Ge4SeTe3 (P4/mmm)

The starting structure is that of GeTe (Fm-3m), with 1/4 of the Te replaced by Se in one ordered arrangement.

The geometry is from r2SCAN (VASP, 500 eV cutoff) under symmetry constraints. Single-point runs followed with LAK (VASP). Values from PBEsol (GPAW) and the machine-learned potential MACE-MPA-0 follow a separate relaxation.

Computing times, on virtual CPUs of a shared AMD EPYC server
Method | k-points | One run
r2SCAN (VASP) | 9×9×3 | not given
r2SCAN (GPAW) | 9×9×3 | 4.5 min on 2 CPUs
PBEsol (GPAW) | 9×9×3 | 2 min on 2 CPUs
LAK (VASP) | 9×9×3 | not given
MACE-MPA-0 | n/a | under 1 s on 1 CPU
One run is the wall time to compute the 8-atom cell from scratch, at fixed geometry with those k-points, plus any analysis of its bands, orbitals and charges, which differs between methods.

A machine-learned potential finds that this structure, once disturbed, distorts and gains at least 27 meV per atom. Spin-orbit coupling is left out of the properties listed below, though the crystal holds Te.

{"space_group": "P4/mmm (No. 123)", "abc_angstrom": [4.169, 4.169, 11.756], "angles": [90, 90, 90], "sites": [["Ge", "1a", 0, 0, 0], ["Ge", "2h", 0.5, 0.5, 0.2415], ["Ge", "1b", 0, 0, 0.5], ["Se", "1c", 0.5, 0.5, 0], ["Te", "2g", 0, 0, 0.2488], ["Te", "1d", 0.5, 0.5, 0.5]]}

Property | Method and value
Band gap (eV) | r2SCAN gives 0.09, PBEsol gives 0.00, LAK gives 0.00
Formation energy (eV/atom) | r2SCAN gives −0.015, PBEsol gives −0.116, MACE-MPA-0 gives −0.112
Volume per atom (Å³) | r2SCAN gives 25.54, PBEsol gives 24.63, MACE-MPA-0 gives 25.97
Bulk modulus (GPa) | MACE-MPA-0 gives 52

The r2SCAN gap is so narrow that the bands may be crossed or inverted.

A sample of this composition has been made, with a cell that fits R3m (Shekhawat et al., 2021).

At 0 K, MACE-MPA-0 finds it unstable, with imaginary vibration at the zone centre (down to 99i cm⁻¹).